Crystal record: CsK3SeS5 (Cm)

This crystal was derived from Rb2Se3 (Cmc21) by replacing 25% of the Rb by Cs in an ordered pattern, then replacing Rb by K, then replacing 83.3% of the Se by S in an ordered pattern.

Structure relaxed by PBEsol in the program GPAW. Also run on that structure: the hybrid HSE06 (VASP) and optB88-vdW (VASP). Relaxed separately: the machine-learned potential PET-OMAD-S+D3(BJ).

Computing times, on virtual CPUs of a shared server
Method | k-points | One run
PBEsol (GPAW) | 4×4×3 | 3.6 min on 2 CPUs
optB88-vdW (VASP) | 4×4×3 | not given
HSE06 (VASP) | 2×2×2 | not given
PET-OMAD-S+D3(BJ) | n/a | 1.3 s on 1 CPU
One run is the wall time to compute the 10-atom cell from scratch, at fixed geometry with those k-points, plus any analysis of its bands, orbitals and charges, which differs between methods.

The formation energy's elemental references include the S8 molecule. In PBEsol, the valence edge lies off the points of symmetry and was only roughly located, which at times puts the hole mass 10% or more off.

Monoclinic, Cm (No. 8), with a = 10.058 Å, b = 7.381 Å, c = 7.538 Å, β = 90.9°
S 4b (0.3373, 0.267, 0.844), 4b (0.1671, 0.228, 0.315), 2a (0.2098, 0, 0.473)
Se 2a (0.7882, 0, 0.023)
Cs 2a (0.5658, 0, 0.666)
K 2a (0.4244, 0, 0.165), 2a (0.1027, 0, 0.947), 2a (0.9005, 0, 0.460)

At 0 K, PET-OMAD-S+D3(BJ) finds no imaginary vibration in a supercell of 80 atoms.

Band gap (eV): PBEsol gives 1.16, HSE06 gives 2.28, optB88-vdW gives 1.26
Formation energy (eV/atom): PBEsol gives −0.842, PET-OMAD-S+D3(BJ) gives −0.990
Volume per atom (Å³): PBEsol gives 27.98, PET-OMAD-S+D3(BJ) gives 26.00
Bulk modulus (GPa): PET-OMAD-S+D3(BJ) gives 23
Harmonic-mean electron mass (m_e): PBEsol gives 0.606
Harmonic-mean hole mass (m_e): PBEsol gives 2.19

In PBEsol the gap is indirect; the valence edge is mainly S p and Se p.